Relaxed structures: Ca2Pd6Ge3

Films of Ca2Pd6Ge3 with (10-10) faces were cut to different thicknesses. Each has the bulk's composition, and bare surfaces. Indices refer to the conventional cell of the ordered crystal (P-62m). The in-plane lattice was held at the bulk's, and all atoms relaxed.

Ca2Pd6Ge3 (P-62m), relaxed in PBEsol:
{"group": "P-62m", "cell": {"a": 7.289, "c": 4.274}, "sites": [["Ca", "2c", "1/3", "2/3", 0], ["Ge", "3g", 0, 0.3833, 0.5], ["Pd", "3f", 0, 0.2144, 0], ["Pd", "3g", 0, 0.7178, 0.5]]}

The (10-10) surface of Ca2Pd6Ge3 (P-62m), 6.3 Å film, relaxed in r2SCAN:
11
Lattice="7.392 0 0 0 4.2707 0 0 0 17.8347" pbc="T T F"
Ge 5.049 2.135 6.506
Ca 0.005 0 6.857
Pd 2.735 2.135 7.332
Pd 4.495 0 7.548
Pd 2.085 0 8.917
Ge 0.811 2.135 8.917
Pd 5.8 2.135 8.917
Pd 4.495 0 10.287
Pd 2.735 2.135 10.503
Ca 0.005 0 10.978
Ge 5.049 2.135 11.329

The (10-10) surface of Ca2Pd6Ge3 (P-62m), 6.3 Å film, relaxed in PBEsol:
11
Lattice="7.2885 0 0 0 4.2745 0 0 0 17.8347" pbc="T T F"
Ge 4.988 2.137 6.495
Ca 0.016 0 6.872
Pd 2.718 2.137 7.39
Pd 4.44 0 7.551
Pd 2.049 0 8.917
Ge 0.766 2.137 8.917
Pd 5.657 2.137 8.917
Pd 4.44 0 10.284
Pd 2.718 2.137 10.444
Ca 0.016 0 10.963
Ge 4.988 2.137 11.34

The (10-10) surface of Ca2Pd6Ge3 (P-62m), 12.6 Å film, relaxed in r2SCAN:
22
Lattice="7.392 0 0 0 4.2707 0 0 0 24.1427" pbc="T T F"
Ge 5.096 2.135 6.405
Ca 0.027 0 6.836
Pd 4.498 0 7.416
Pd 2.806 2.135 7.403
Pd 5.811 2.135 8.832
Pd 2.081 0 8.9
Ge 0.836 2.135 8.937
Pd 4.494 0 10.156
Pd 2.589 2.135 10.765
Ca 7.36 0 11.052
Ge 5.059 2.135 11.259
Ge 1.362 2.135 12.884
Ca 3.664 0 13.09
Pd 6.285 2.135 13.378
Pd 0.798 0 13.987
Pd 5.777 0 15.242
Ge 4.532 2.135 15.206
Pd 2.115 2.135 15.31
Pd 0.802 0 16.727
Pd 6.502 2.135 16.74
Ca 3.723 0 17.306
Ge 1.4 2.135 17.737

The (10-10) surface of Ca2Pd6Ge3 (P-62m), 12.6 Å film, relaxed in PBEsol:
22
Lattice="7.2885 0 0 0 4.2745 0 0 0 24.1427" pbc="T T F"
Ge 5.017 2.137 6.421
Ca 0.038 0 6.9
Pd 4.442 0 7.453
Pd 2.81 2.137 7.552
Pd 5.664 2.137 8.856
Pd 2.038 0 8.96
Ge 0.781 2.137 8.981
Pd 4.437 0 10.178
Pd 2.585 2.137 10.733
Ca 7.259 0 11.079
Ge 5.016 2.137 11.293
Ge 1.371 2.137 12.85
Ca 3.615 0 13.064
Pd 6.23 2.137 13.41
Pd 0.793 0 13.965
Pd 5.682 0 15.183
Ge 4.425 2.137 15.162
Pd 2.019 2.137 15.287
Pd 6.454 2.137 16.591
Pd 0.798 0 16.69
Ca 3.682 0 17.243
Ge 1.373 2.137 17.722

The (10-10) surface of Ca2Pd6Ge3 (P-62m), 18.9 Å film, relaxed in r2SCAN:
33
Lattice="7.392 0 0 0 4.2707 0 0 0 30.4508" pbc="T T F"
Ge 5.121 2.135 6.367
Ca 0.043 0 6.778
Pd 4.515 0 7.377
Pd 2.827 2.135 7.358
Pd 2.097 0 8.845
Pd 5.819 2.135 8.803
Ge 0.848 2.135 8.876
Pd 4.503 0 10.124
Pd 2.6 2.135 10.713
Ca 7.364 0 10.98
Ge 5.061 2.135 11.239
Ge 1.371 2.135 12.824
Ca 3.673 0 13.076
Pd 6.286 2.135 13.361
Pd 0.76 0 13.868
Pd 5.784 0 15.225
Pd 2.135 2.135 15.225
Ge 4.574 2.135 15.225
Pd 0.76 0 16.583
Pd 6.286 2.135 17.089
Ca 3.673 0 17.375
Ge 1.371 2.135 17.627
Ge 5.061 2.135 19.212
Ca 7.364 0 19.471
Pd 2.6 2.135 19.738
Pd 4.503 0 20.326
Pd 2.097 0 21.606
Ge 0.848 2.135 21.575
Pd 5.819 2.135 21.648
Pd 4.515 0 23.074
Pd 2.827 2.135 23.093
Ca 0.043 0 23.673
Ge 5.121 2.135 24.084

The (10-10) surface of Ca2Pd6Ge3 (P-62m), 18.9 Å film, relaxed in PBEsol:
33
Lattice="7.2885 0 0 0 4.2745 0 0 0 30.4508" pbc="T T F"
Ge 5.045 2.137 6.436
Ca 0.056 0 6.883
Pd 4.462 0 7.464
Pd 2.828 2.137 7.542
Pd 2.055 0 8.942
Pd 5.672 2.137 8.879
Ge 0.795 2.137 8.96
Pd 4.441 0 10.196
Pd 2.599 2.137 10.72
Ca 7.258 0 11.038
Ge 5.019 2.137 11.318
Ge 1.368 2.137 12.819
Ca 3.623 0 13.099
Pd 6.229 2.137 13.441
Pd 0.756 0 13.88
Pd 5.695 0 15.225
Pd 2.04 2.137 15.225
Ge 4.47 2.137 15.225
Pd 0.756 0 16.571
Pd 6.229 2.137 17.01
Ca 3.623 0 17.352
Ge 1.368 2.137 17.632
Ge 5.019 2.137 19.132
Ca 7.258 0 19.413
Pd 2.599 2.137 19.73
Pd 4.441 0 20.255
Pd 2.055 0 21.509
Ge 0.795 2.137 21.49
Pd 5.672 2.137 21.572
Pd 2.828 2.137 22.909
Pd 4.462 0 22.987
Ca 0.056 0 23.568
Ge 5.045 2.137 24.015
